Relaxed structures: LaScAl2O6

A uniaxial stress strained LaScAl2O6 along [11-20]. Positive strain is tensile. Indices refer to the conventional cell of the ordered crystal (P-3m1). The atoms and the rest of the lattice relaxed, so that the only stress is the imposed one.

LaScAl2O6 (P-3m1), unstable to distortion according to a learned potential, relaxed in optB88-vdW (SIESTA):
{"group": "P-3m1", "cell": {"a": 3.495, "c": 11.532}, "sites": [["Al", "2d", "1/3", "2/3", 0.2666], ["La", "1a", 0, 0, 0], ["O", "2c", 0, 0, 0.2671], ["O", "2d", "1/3", "2/3", 0.1065], ["O", "2d", "1/3", "2/3", 0.4238], ["Sc", "1b", 0, 0, 0.5]]}

LaScAl2O6 (P-3m1), +0.5% uniaxial strain along [11-20], relaxed in r2SCAN (VASP):
{"group": "C2/m", "cell": {"a": 5.963, "b": 3.466, "c": 11.477, "beta": 90.07}, "sites": [["Al", "4i", 0.1675, 0.5, 0.2663], ["La", "2a", 0, 0, 0], ["O", "4i", 0.0007, 0, 0.2668], ["O", "4i", 0.1657, 0.5, 0.1081], ["O", "4i", 0.1664, 0.5, 0.422], ["Sc", "2c", 0, 0, 0.5]]}

LaScAl2O6 (P-3m1), +0.5% uniaxial strain along [11-20], relaxed in PBEsol (VASP):
{"group": "C2/m", "cell": {"a": 5.958, "b": 3.463, "c": 11.432, "beta": 90.07}, "sites": [["Al", "4i", 0.1673, 0.5, 0.266], ["La", "2a", 0, 0, 0], ["O", "4i", 0.0007, 0, 0.2666], ["O", "4i", 0.1657, 0.5, 0.1067], ["O", "4i", 0.1664, 0.5, 0.4229], ["Sc", "2c", 0, 0, 0.5]]}

LaScAl2O6 (P-3m1), +0.5% uniaxial strain along [11-20], relaxed in optB88-vdW (SIESTA):
{"group": "C2/m", "cell": {"a": 6.043, "b": 3.512, "c": 11.511, "beta": 90.07}, "sites": [["Al", "4i", 0.1674, 0.5, 0.2667], ["La", "2a", 0, 0, 0], ["O", "4i", 0.0007, 0, 0.2672], ["O", "4i", 0.1658, 0.5, 0.1064], ["O", "4i", 0.1665, 0.5, 0.424], ["Sc", "2c", 0, 0, 0.5]]}

LaScAl2O6 (P-3m1), +1% uniaxial strain along [11-20], relaxed in r2SCAN (VASP):
{"group": "C2/m", "cell": {"a": 5.954, "b": 3.483, "c": 11.457, "beta": 90.13}, "sites": [["Al", "4i", 0.1682, 0.5, 0.2663], ["La", "2a", 0, 0, 0], ["O", "4i", 0.0013, 0, 0.2669], ["O", "4i", 0.1647, 0.5, 0.1079], ["O", "4i", 0.1661, 0.5, 0.4222], ["Sc", "2c", 0, 0, 0.5]]}

LaScAl2O6 (P-3m1), +1% uniaxial strain along [11-20], relaxed in PBEsol (VASP):
{"group": "C2/m", "cell": {"a": 5.949, "b": 3.48, "c": 11.41, "beta": 90.13}, "sites": [["Al", "4i", 0.1679, 0.5, 0.266], ["La", "2a", 0, 0, 0], ["O", "4i", 0.0014, 0, 0.2666], ["O", "4i", 0.1647, 0.5, 0.1066], ["O", "4i", 0.1661, 0.5, 0.4231], ["Sc", "2c", 0, 0, 0.5]]}

LaScAl2O6 (P-3m1), +1% uniaxial strain along [11-20], relaxed in optB88-vdW (SIESTA):
{"group": "C2/m", "cell": {"a": 6.034, "b": 3.53, "c": 11.488, "beta": 90.12}, "sites": [["Al", "4i", 0.1681, 0.5, 0.2667], ["La", "2a", 0, 0, 0], ["O", "4i", 0.0014, 0, 0.2672], ["O", "4i", 0.1648, 0.5, 0.1062], ["O", "4i", 0.1663, 0.5, 0.4242], ["Sc", "2c", 0, 0, 0.5]]}

LaScAl2O6 (P-3m1), +1.5% uniaxial strain along [11-20], relaxed in r2SCAN (VASP):
{"group": "C2/m", "cell": {"a": 5.945, "b": 3.5, "c": 11.435, "beta": 90.19}, "sites": [["Al", "4i", 0.1689, 0.5, 0.2663], ["La", "2a", 0, 0, 0], ["O", "4i", 0.0019, 0, 0.2669], ["O", "4i", 0.1637, 0.5, 0.1078], ["O", "4i", 0.1659, 0.5, 0.4223], ["Sc", "2c", 0, 0, 0.5]]}

LaScAl2O6 (P-3m1), +1.5% uniaxial strain along [11-20], relaxed in PBEsol (VASP):
{"group": "C2/m", "cell": {"a": 5.939, "b": 3.497, "c": 11.388, "beta": 90.19}, "sites": [["Al", "4i", 0.1686, 0.5, 0.266], ["La", "2a", 0, 0, 0], ["O", "4i", 0.0021, 0, 0.2666], ["O", "4i", 0.1637, 0.5, 0.1064], ["O", "4i", 0.1659, 0.5, 0.4232], ["Sc", "2c", 0, 0, 0.5]]}

LaScAl2O6 (P-3m1), +1.5% uniaxial strain along [11-20], relaxed in optB88-vdW (SIESTA):
{"group": "C2/m", "cell": {"a": 6.026, "b": 3.547, "c": 11.466, "beta": 90.18}, "sites": [["Al", "4i", 0.1688, 0.5, 0.2667], ["La", "2a", 0, 0, 0], ["O", "4i", 0.0021, 0, 0.2673], ["O", "4i", 0.1639, 0.5, 0.106], ["O", "4i", 0.1661, 0.5, 0.4243], ["Sc", "2c", 0, 0, 0.5]]}

LaScAl2O6 (P-3m1), +1.5% uniaxial strain along [11-20], other dimensions held, relaxed in r2SCAN (VASP):
{"group": "C2/m", "cell": {"a": 5.973, "b": 3.5, "c": 11.499, "beta": 90.0}, "sites": [["Al", "4i", 0.1686, 0.5, 0.7338], ["La", "2a", 0, 0, 0], ["O", "4i", 0.0015, 0, 0.7332], ["O", "4i", 0.1645, 0.5, 0.8922], ["O", "4i", 0.1663, 0.5, 0.578], ["Sc", "2c", 0, 0, 0.5]]}

LaScAl2O6 (P-3m1), +1.5% uniaxial strain along [11-20], other dimensions held, relaxed in PBEsol (VASP):
{"group": "C2/m", "cell": {"a": 5.968, "b": 3.497, "c": 11.453, "beta": 90.0}, "sites": [["Al", "4i", 0.1683, 0.5, 0.7342], ["La", "2a", 0, 0, 0], ["O", "4i", 0.0017, 0, 0.7335], ["O", "4i", 0.1644, 0.5, 0.8936], ["O", "4i", 0.1662, 0.5, 0.5771], ["Sc", "2c", 0, 0, 0.5]]}

LaScAl2O6 (P-3m1), +1.5% uniaxial strain along [11-20], other dimensions held, relaxed in optB88-vdW (SIESTA):
{"group": "C2/m", "cell": {"a": 6.053, "b": 3.547, "c": 11.533, "beta": 90.0}, "sites": [["Al", "4i", 0.1687, 0.5, 0.7335], ["La", "2a", 0, 0, 0], ["O", "4i", 0.0018, 0, 0.7329], ["O", "4i", 0.1646, 0.5, 0.894], ["O", "4i", 0.1664, 0.5, 0.576], ["Sc", "2c", 0, 0, 0.5]]}
